Relaxed structures: HfTi2GeO8

One point defect at a time was put into HfTi2GeO8: Hf-on-Ti antisite (site 1 of 2); Ge interstitial; H interstitial. The perfect cell has 24 atoms. Its lattice was held, and the atoms relaxed.

HfTi2GeO8 (Pm), relaxed in r2SCAN (VASP):
{"group": "Pm", "cell": {"a": 5.993, "b": 3.782, "c": 9.031, "beta": 91.54}, "sites": [["Ge", "1a", 0.9871, 0, 0.6298], ["Hf", "1a", 0.4982, 0, 0.8547], ["O", "1a", 0.0082, 0, 0.4264], ["O", "1a", 0.2102, 0, 0.7585], ["O", "1a", 0.4752, 0, 0.091], ["O", "1a", 0.7252, 0, 0.7075], ["O", "1b", 0.0028, 0.5, 0.5847], ["O", "1b", 0.2641, 0.5, 0.2643], ["O", "1b", 0.5464, 0.5, 0.9252], ["O", "1b", 0.7645, 0.5, 0.2471], ["Ti", "1b", 0.013, 0.5, 0.3675], ["Ti", "1b", 0.5049, 0.5, 0.1432]]}

HfTi2GeO8 (Pm), relaxed in PBEsol (VASP):
{"group": "Pm", "cell": {"a": 5.984, "b": 3.772, "c": 9.046, "beta": 91.46}, "sites": [["Ge", "1a", 0.9902, 0, 0.6301], ["Hf", "1a", 0.5007, 0, 0.8559], ["O", "1a", 0.0074, 0, 0.4257], ["O", "1a", 0.2137, 0, 0.7589], ["O", "1a", 0.4737, 0, 0.0912], ["O", "1a", 0.7283, 0, 0.7094], ["O", "1b", 0.0065, 0.5, 0.5833], ["O", "1b", 0.2571, 0.5, 0.2594], ["O", "1b", 0.5511, 0.5, 0.9269], ["O", "1b", 0.7585, 0.5, 0.25], ["Ti", "1b", 0.0102, 0.5, 0.3664], ["Ti", "1b", 0.5027, 0.5, 0.1428]]}

A neutral Hf-on-Ti antisite (site 1 of 2) in HfTi2GeO8 (Pm), 24-atom cell, relaxed in r2SCAN (VASP):
24
Lattice="-5.9923 -3.7817 -0.0809 5.9923 -3.7817 0.0809 0.1215 3.7817 9.0304" pbc="T T T"
O -2.804 -3.826 0.745
O 3.188 -3.738 0.826
Hf -3.101 -1.891 1.291
Ti 2.9 -1.891 1.319
O 1.127 -5.673 2.139
O 1.285 -1.891 2.102
O -1.674 -1.891 2.625
O 4.184 -1.891 2.635
Ti -0.199 -5.673 3.358
Ti -0.057 -1.891 3.356
O -0.014 -3.785 3.872
O -0.014 0.003 3.872
O 0.192 -1.891 5.293
O 0.075 1.891 5.313
Ge 0.254 -3.786 5.693
Ge 0.254 0.004 5.693
O -4.115 -0.029 6.231
O 1.877 0.029 6.312
O -1.024 -3.737 6.889
O -1.024 -0.045 6.889
Hf -2.788 -0.019 7.63
Hf 3.204 0.019 7.711
O -3.164 -1.891 8.258
O 2.895 -1.891 8.312

A neutral Hf-on-Ti antisite (site 1 of 2) in HfTi2GeO8 (Pm), 24-atom cell, relaxed in PBEsol (VASP):
24
Lattice="-5.984 -3.7715 -0.0764 5.984 -3.7715 0.0764 0.1144 3.7715 9.0452" pbc="T T T"
O -2.788 -3.817 0.743
O 3.196 -3.726 0.82
Hf -3.09 -1.886 1.287
Ti 2.904 -1.886 1.313
O 1.309 -1.886 2.122
O 1.142 -5.657 2.158
O -1.642 -1.886 2.597
O 4.201 -1.886 2.607
Ti -0.191 -5.657 3.358
Ti -0.045 -1.886 3.356
O -0.013 -3.774 3.877
O -0.013 0.003 3.877
O 0.17 -1.886 5.297
O 0.047 1.886 5.316
Ge 0.236 -3.775 5.708
Ge 0.236 0.004 5.708
O -4.122 -0.031 6.252
O 1.862 0.031 6.329
O -1.038 -3.725 6.913
O -1.038 -0.047 6.913
Hf -2.8 -0.02 7.652
Hf 3.184 0.02 7.729
O -3.193 -1.886 8.283
O 2.859 -1.886 8.329

A neutral Ge interstitial in HfTi2GeO8 (Pm), 24-atom cell, relaxed in r2SCAN (VASP):
25
Lattice="-5.9923 -3.7817 -0.0809 5.9923 -3.7817 0.0809 0.1215 3.7817 9.0304" pbc="T T T"
O -2.53 -3.691 0.731
O 3.371 -3.7 0.888
Ti -2.752 -1.817 1.228
Ti 3.237 -1.817 1.4
O -1.126 -1.851 2.199
O -1.154 -5.665 2.288
O -4.19 -2.008 2.26
O 1.852 -1.776 2.499
Ti 0.249 -5.719 3.368
Ti 0.21 -1.915 3.359
O 0.455 -3.845 3.828
O 0.268 -0.066 4.088
Ge -2.476 -1.404 4.968
O -0.639 -2.2 5.147
O -0.239 1.956 5.32
Ge -0.054 -3.837 5.751
O -3.212 -2.733 5.954
Ge 0.182 0.207 6.023
O 1.522 -3.632 6.47
O -1.681 -0.165 6.451
O 4.939 -0.126 7.319
Hf -3.107 0.071 7.754
Hf 3.108 0.15 7.781
O 2.718 -1.772 8.4
O 2.641 1.975 8.581

A neutral Ge interstitial in HfTi2GeO8 (Pm), 24-atom cell, relaxed in PBEsol (VASP):
25
Lattice="-5.984 -3.7715 -0.0764 5.984 -3.7715 0.0764 0.1144 3.7715 9.0452" pbc="T T T"
O -2.561 -3.678 0.749
O 3.373 -3.69 0.887
Ti -2.778 -1.808 1.238
Ti 3.205 -1.811 1.393
O -1.187 -1.848 2.242
O -1.188 -5.638 2.288
O -4.206 -1.969 2.277
O 1.807 -1.786 2.471
Ti 0.215 -5.692 3.366
Ti 0.183 -1.905 3.361
O 0.419 -3.824 3.814
O 0.251 -0.054 4.052
Ge -2.489 -1.392 5.004
O -0.578 -2.154 5.192
O -0.248 1.952 5.315
Ge -0.036 -3.824 5.765
O -3.181 -2.778 5.958
Ge 0.211 0.175 6.006
O 1.572 -3.671 6.438
O -1.658 -0.164 6.502
O 4.988 -0.112 7.361
Hf -3.094 0.072 7.776
Hf 3.147 0.141 7.8
O 2.7 -1.76 8.407
O 2.638 1.961 8.582

A neutral H interstitial in HfTi2GeO8 (Pm), 24-atom cell, spin-polarized, relaxed in r2SCAN (VASP):
25
Lattice="-5.9923 -3.7817 -0.0809 5.9923 -3.7817 0.0809 0.1215 3.7817 9.0304" pbc="T T T"
O -2.959 -3.777 0.643
O 3.034 -3.786 0.724
Ti -3.139 -1.891 1.143
Ti 2.852 -1.891 1.226
O 1.284 -1.891 2.14
O 1.304 -5.673 2.171
O -1.674 -1.891 2.246
O 4.292 -1.891 2.354
Ti -0.183 -5.673 3.22
Ti -0.158 -1.891 3.198
O -0.216 -3.751 3.859
O -0.216 -0.031 3.859
O -0.038 1.891 5.248
O 0.424 -1.891 5.3
H 1.388 -1.891 5.457
Ge 0.152 -3.895 5.637
Ge 0.152 0.114 5.637
O 1.792 -3.843 6.229
O 1.792 0.061 6.229
O -1.114 -3.668 6.802
O -1.114 -0.113 6.802
Hf -2.876 -0.019 7.588
Hf 3.117 0.019 7.669
O -3.262 -1.891 8.177
O 2.802 -1.891 8.195

A neutral H interstitial in HfTi2GeO8 (Pm), 24-atom cell, spin-polarized, relaxed in PBEsol (VASP):
25
Lattice="-5.984 -3.7715 -0.0764 5.984 -3.7715 0.0764 0.1144 3.7715 9.0452" pbc="T T T"
O -2.93 -3.77 0.649
O 3.054 -3.773 0.726
Ti -3.114 -1.886 1.147
Ti 2.868 -1.886 1.221
O 1.336 -5.657 2.189
O -1.631 -1.886 2.223
O 1.318 -1.886 2.157
O 4.328 -1.886 2.321
Ti -0.162 -5.657 3.214
Ti -0.135 -1.886 3.195
O -0.214 -3.743 3.851
O -0.214 -0.029 3.851
O -0.053 1.886 5.237
O 0.393 -1.886 5.298
H 1.36 -1.886 5.508
Ge 0.125 -3.882 5.642
Ge 0.125 0.111 5.642
O 1.762 -3.814 6.254
O 1.762 0.042 6.254
O -1.146 -3.667 6.809
O -1.146 -0.104 6.809
Hf -2.896 -0.017 7.614
Hf 3.088 0.017 7.69
O -3.299 -1.886 8.202
O 2.76 -1.886 8.23
